MgCdZnO3 (P3m1)

The starting structure is that of ZnO (Fm-3m), with 1/3 of the Zn replaced by Mg and 1/3 of the Zn replaced by Cd in one ordered arrangement.

Method
We optimised the atoms and lattice with plane-wave PBE in Quantum ESPRESSO, keeping the symmetry. We then ran the hybrid HSE06@PBE (GPAW) on the result. For comparison we relaxed it with the machine-learned potential SevenNet-0.

Computing times, on virtual CPUs of a shared server
Method | k-points | One run
PBE (Quantum ESPRESSO) | 9×9×3 | 1.7 min on 1 CPU
HSE06@PBE (GPAW) | 5×5×2 | not given
SevenNet-0 | n/a | under 1 s on 1 CPU
One run is the wall time to compute the 6-atom cell from scratch, at fixed geometry with those k-points, plus any analysis of its bands, orbitals and charges, which differs between methods.

Structure
The crystal is trigonal (P3m1). Its primitive cell in POSCAR format:
MgCdZnO3
1.0
3.1396 0 0
-1.5698 2.719 0
0 0 7.8043
O Mg Zn Cd
3 1 1 1
Direct
0.3333 0.6667 0.1917
0 0 0.5049
0.6667 0.3333 0.8041
0.3333 0.6667 0.656
0.6667 0.3333 0.3448
0 0 0.9985

Mg has 6 O at 2.15 to 2.16 Å; Zn has 6 O at 2.17 to 2.20 Å; Cd has 6 O at 2.36 Å.

Stability
At 0 K, PBE in the program VASP finds no imaginary vibration at the zone centre.

Properties
Property | Method and value
Band gap (eV) | PBE gives 1.00, HSE06@PBE gives 2.51
Formation energy (eV/atom) | PBE gives −1.613, SevenNet-0 gives −1.672
Volume per atom (Å³) | PBE gives 11.10, SevenNet-0 gives 11.14
Bulk modulus (GPa) | SevenNet-0 gives 158
Harmonic-mean electron mass (m_e) | PBE gives 0.192
Shear modulus (GPa) | SevenNet-0 gives 52
Highest TO phonon at Γ (cm⁻¹) | SevenNet-0 gives 507

In PBE the gap is direct; the valence edge is mainly O p.